Relaxed structures: AgInSn2

A uniaxial stress strained AgInSn2 along [11-20]. Positive strain is tensile. Indices refer to the conventional cell of the ordered crystal (P-6m2). The atoms and the rest of the lattice relaxed, so that the only stress is the imposed one.

AgInSn2 (P-6m2), relaxed in TPSS (VASP):
{"group": "P-6m2", "cell": {"a": 4.437, "c": 12.239}, "sites": [["Ag", "2g", 0, 0, 0.3854], ["In", "2g", 0, 0, 0.1398], ["Sn", "1e", "2/3", "1/3", 0], ["Sn", "1f", "2/3", "1/3", 0.5], ["Sn", "2h", "1/3", "2/3", 0.2862]]}

AgInSn2 (P-6m2), relaxed in LDA (CP2K):
{"group": "P-6m2", "cell": {"a": 4.371, "c": 11.94}, "sites": [["Ag", "2g", 0, 0, 0.3844], ["In", "2g", 0, 0, 0.1391], ["Sn", "1e", "2/3", "1/3", 0], ["Sn", "1f", "2/3", "1/3", 0.5], ["Sn", "2h", "1/3", "2/3", 0.2835]]}

AgInSn2 (P-6m2), -1% uniaxial strain along [11-20], relaxed in r2SCAN (VASP):
{"group": "Amm2", "cell": {"a": 12.076, "b": 4.426, "c": 7.8}, "sites": [["Ag", "4c", 0.3842, 0, 0.9996], ["In", "4c", 0.1382, 0, 0.0004], ["Sn", "2a", 0, 0, 0.3308], ["Sn", "2b", 0.5, 0, 0.3293], ["Sn", "4c", 0.284, 0, 0.6699]]}

AgInSn2 (P-6m2), -1% uniaxial strain along [11-20], relaxed in PBEsol (VASP):
{"group": "Amm2", "cell": {"a": 12.089, "b": 4.363, "c": 7.695}, "sites": [["Ag", "4c", 0.3851, 0, 0.9999], ["In", "4c", 0.1395, 0, 0], ["Sn", "2a", 0, 0, 0.3304], ["Sn", "2b", 0.5, 0, 0.3301], ["Sn", "4c", 0.2851, 0, 0.6698]]}

AgInSn2 (P-6m2), -2% uniaxial strain along [11-20], relaxed in r2SCAN (VASP):
{"group": "Amm2", "cell": {"a": 12.093, "b": 4.381, "c": 7.859}, "sites": [["Ag", "4c", 0.3843, 0, 0.9993], ["In", "4c", 0.1381, 0, 0.0006], ["Sn", "2a", 0, 0, 0.3286], ["Sn", "2b", 0.5, 0, 0.3256], ["Sn", "4c", 0.2838, 0, 0.673]]}

AgInSn2 (P-6m2), -2% uniaxial strain along [11-20], relaxed in PBEsol (VASP):
{"group": "Amm2", "cell": {"a": 12.077, "b": 4.319, "c": 7.769}, "sites": [["Ag", "4c", 0.385, 0, 0], ["In", "4c", 0.1392, 0, 0.9998], ["Sn", "2a", 0, 0, 0.327], ["Sn", "2b", 0.5, 0, 0.3269], ["Sn", "4c", 0.2849, 0, 0.6732]]}

AgInSn2 (P-6m2), -2% uniaxial strain along [11-20], relaxed in LDA (CP2K):
{"group": "Amm2", "cell": {"a": 11.963, "b": 4.284, "c": 7.686}, "sites": [["Ag", "4c", 0.3845, 0, 0.9999], ["In", "4c", 0.1389, 0, 0.9999], ["Sn", "2a", 0, 0, 0.3278], ["Sn", "2b", 0.5, 0, 0.3274], ["Sn", "4c", 0.2832, 0, 0.6725]]}

AgInSn2 (P-6m2), -3% uniaxial strain along [11-20], relaxed in r2SCAN (VASP) (doubtful):
{"group": "Amm2", "cell": {"a": 12.126, "b": 4.336, "c": 7.906}, "sites": [["Ag", "4c", 0.3844, 0, 0.9993], ["In", "4c", 0.1384, 0, 0.0006], ["Sn", "2a", 0, 0, 0.3262], ["Sn", "2b", 0.5, 0, 0.3226], ["Sn", "4c", 0.2837, 0, 0.6757]]}

AgInSn2 (P-6m2), -3% uniaxial strain along [11-20], relaxed in PBEsol (VASP):
{"group": "Amm2", "cell": {"a": 12.078, "b": 4.275, "c": 7.841}, "sites": [["Ag", "4c", 0.385, 0, 0], ["In", "4c", 0.1394, 0, 0.9998], ["Sn", "2a", 0, 0, 0.3238], ["Sn", "2b", 0.5, 0, 0.3238], ["Sn", "4c", 0.2846, 0, 0.6764]]}

AgInSn2 (P-6m2), -3% uniaxial strain along [11-20], relaxed in TPSS (VASP):
{"group": "Amm2", "cell": {"a": 12.203, "b": 4.304, "c": 7.928}, "sites": [["Ag", "4c", 0.3853, 0, 0.0004], ["In", "4c", 0.1398, 0, 0.9994], ["Sn", "2a", 0, 0, 0.3219], ["Sn", "2b", 0.5, 0, 0.3233], ["Sn", "4c", 0.2858, 0, 0.6775]]}

AgInSn2 (P-6m2), -3% uniaxial strain along [11-20], relaxed in LDA (CP2K):
{"group": "Amm2", "cell": {"a": 11.974, "b": 4.24, "c": 7.746}, "sites": [["Ag", "4c", 0.3846, 0, 0.9999], ["In", "4c", 0.139, 0, 0.9999], ["Sn", "2a", 0, 0, 0.3251], ["Sn", "2b", 0.5, 0, 0.3246], ["Sn", "4c", 0.2829, 0, 0.6754]]}

AgInSn2 (P-6m2), -3% uniaxial strain along [11-20], other dimensions held, relaxed in r2SCAN (VASP):
{"group": "Amm2", "cell": {"a": 12.043, "b": 4.336, "c": 7.743}, "sites": [["Ag", "4c", 0.3843, 0, 0.9996], ["In", "4c", 0.1381, 0, 0.0003], ["Sn", "2a", 0, 0, 0.3287], ["Sn", "2b", 0.5, 0, 0.3269], ["Sn", "4c", 0.2822, 0, 0.6723]]}

AgInSn2 (P-6m2), -3% uniaxial strain along [11-20], other dimensions held, relaxed in PBEsol (VASP):
{"group": "Amm2", "cell": {"a": 12.079, "b": 4.275, "c": 7.634}, "sites": [["Ag", "4c", 0.3852, 0, 0.0001], ["In", "4c", 0.1392, 0, 0.9998], ["Sn", "2a", 0, 0, 0.328], ["Sn", "2b", 0.5, 0, 0.3283], ["Sn", "4c", 0.2831, 0, 0.6719]]}

AgInSn2 (P-6m2), -3% uniaxial strain along [11-20], other dimensions held, relaxed in LDA (CP2K):
{"group": "Amm2", "cell": {"a": 11.939, "b": 4.24, "c": 7.572}, "sites": [["Ag", "4c", 0.3846, 0, 0], ["In", "4c", 0.1388, 0, 0.9999], ["Sn", "2a", 0, 0, 0.3283], ["Sn", "2b", 0.5, 0, 0.3282], ["Sn", "4c", 0.2816, 0, 0.6719]]}
